Computed properties of Cu2InSeS2 (Cc)

The starting structure is a calculated one from the Open Quantum Materials Database.

The geometry is from r2SCAN (VASP, 500 eV cutoff) under symmetry constraints. Single-point runs followed with the hybrid HSE06 (VASP). Values from PBEsol (VASP) and the machine-learned potential PET-OMAD-S follow a separate relaxation.

Computing times, on virtual CPUs of a shared AMD EPYC server
Method | k-points | One run
r2SCAN (VASP) | 6×6×5 | not given
r2SCAN (GPAW) | 6×6×5 | 11 min on 8 CPUs
PBEsol (VASP) | 6×6×5 | not given
mBEEF (VASP) | 6×6×5 | not given
HSE06 (VASP) | 6×6×6 | not given
PET-OMAD-S | n/a | under 1 s on 1 CPU
One run is the wall time to compute the 12-atom cell from scratch, at fixed geometry with those k-points, plus any analysis of its bands, orbitals and charges, which differs between methods. HSE06 (VASP) takes its exact exchange from every second k-point along each axis.

The formation energy's elemental references include the S8 molecule. HSE06 tends to make a metal's bands too wide and its moments too large, so a GGA is often nearer to measurement. The density of states is a broadened average over interpolated bands, and can be 20% or more from the value at the Fermi level itself.

data_Cu2InSeS2
_symmetry_space_group_name_H-M 'Cc'
_symmetry_Int_Tables_number 9
_cell_length_a 6.778
_cell_length_b 11.662
_cell_length_c 6.743
_cell_angle_alpha 90
_cell_angle_beta 110.32
_cell_angle_gamma 90
loop_
_atom_site_label
_atom_site_fract_x
_atom_site_fract_y
_atom_site_fract_z
S1 0.4006 0.4179 0.1436
S2 0.3633 0.0907 0.1184
Cu1 0.0004 0.0736 0.0001
Cu2 0.4935 0.2542 0.0193
Se1 0.3677 0.7331 0.1421
In1 0.0117 0.4123 0.0146

Method | Formation energy (eV/atom) | Volume per atom (Å³) | Bulk modulus (GPa) | Density of states within 0.4 eV of E_F (states/eV per atom)
r2SCAN | −0.510 | 20.83 | n/a | 0.47
HSE06 | n/a | n/a | n/a | 0.37
PBEsol | −0.392 | 20.39 | n/a | 0.45
PET-OMAD-S | −0.383 | 20.35 | 74 | n/a

It has no band gap in r2SCAN. It has none in HSE06 either.

At 0 K, PET-OMAD-S finds no imaginary vibration at the zone centre.